Relaxed structures: RuCo2Cu

A uniaxial stress strained RuCo2Cu along [010]. Positive strain is tensile. Indices refer to the conventional cell of the ordered crystal (C2/m). On the hexagonal axes of the simpler crystal in which Cu and Ru aren't told apart, [010] is of the type <11-20>. The atoms and the rest of the lattice relaxed, so that the only stress is the imposed one.

RuCo2Cu (C2/m), +1.2% uniaxial strain along [010], spin-polarized, not the ground state, relaxed in PBEsol (VASP):
{"group": "C2/m", "cell": {"a": 8.329, "b": 2.56, "c": 4.359, "beta": 100.2}, "sites": [["Co", "4i", 0.2483, 0, 0.2447], ["Cu", "2c", 0, 0, 0.5], ["Ru", "2b", 0, 0.5, 0]]}

RuCo2Cu (C2/m), +2.4% uniaxial strain along [010], spin-polarized, not the ground state, relaxed in PBEsol (VASP):
{"group": "C2/m", "cell": {"a": 8.321, "b": 2.59, "c": 4.334, "beta": 100.71}, "sites": [["Co", "4i", 0.2483, 0, 0.2444], ["Cu", "2c", 0, 0, 0.5], ["Ru", "2b", 0, 0.5, 0]]}

RuCo2Cu (C2/m), +3.6% uniaxial strain along [010], spin-polarized, not the ground state, relaxed in PBEsol (VASP):
{"group": "C2/m", "cell": {"a": 8.315, "b": 2.62, "c": 4.309, "beta": 101.25}, "sites": [["Co", "4i", 0.2484, 0, 0.2442], ["Cu", "2c", 0, 0, 0.5], ["Ru", "2b", 0, 0.5, 0]]}

RuCo2Cu (C2/m), +3.6% uniaxial strain along [010], other dimensions held, spin-polarized, not the ground state, relaxed in PBEsol (VASP):
{"group": "C2/m", "cell": {"a": 8.344, "b": 2.62, "c": 4.384, "beta": 99.72}, "sites": [["Co", "4i", 0.2477, 0, 0.2437], ["Cu", "2c", 0, 0, 0.5], ["Ru", "2b", 0, 0.5, 0]]}
